TaAlB4 (Pmmm)

The starting structure is that of AlB2 (P6/mmm), with half of the Al replaced by Ta in one ordered arrangement.

Method
PBE: plane-wave DFT, gave the structure
MACE-MPA-0: machine-learned potential, relaxed for itself

Computing times, on virtual CPUs of a shared Intel Xeon (Granite Rapids) server
Method | k-points | One run
PBE | 13×12×8 | 43 s on 1 CPU
r2SCAN+SOC | 13×12×8 | 6.1 min on 1 CPU
MACE-MPA-0 | n/a | under 1 s on 1 CPU
One run is the wall time to compute the 6-atom cell from scratch, at fixed geometry with those k-points, plus any analysis of its bands, orbitals and charges, which differs between methods.

The density of states is a broadened average over interpolated bands, and can be 20% or more from the value at the Fermi level itself.

Properties
Property | Method and value
Formation energy (eV/atom) | PBE gives −0.305, MACE-MPA-0 gives −0.346
Volume per atom (Å³) | PBE gives 8.85, MACE-MPA-0 gives 8.86
Bulk modulus (GPa) | PBE gives 243, MACE-MPA-0 gives 278
Density of states at E_F (states/eV per atom) | PBE gives 0.21
Shear modulus (GPa) | PBE gives 138, MACE-MPA-0 gives 145
Highest phonon at Γ (cm⁻¹) | PBE gives 955, MACE-MPA-0 gives 815

It has no band gap in PBE, and the states at the Fermi level are mainly Ta d and B p.

Stability
At 0 K, PBE finds no imaginary vibration at the zone centre.

Structure
The crystal is orthorhombic (Pmmm). Its primitive cell in POSCAR format:
TaAlB4
1.0
3.0347 0 0
0 3.3177 0
0 0 5.2748
B Al Ta
4 1 1
Direct
0.5 0.5 0.8374
0 0.5 0.6704
0 0.5 0.3296
0.5 0.5 0.1626
0 0 0
0.5 0 0.5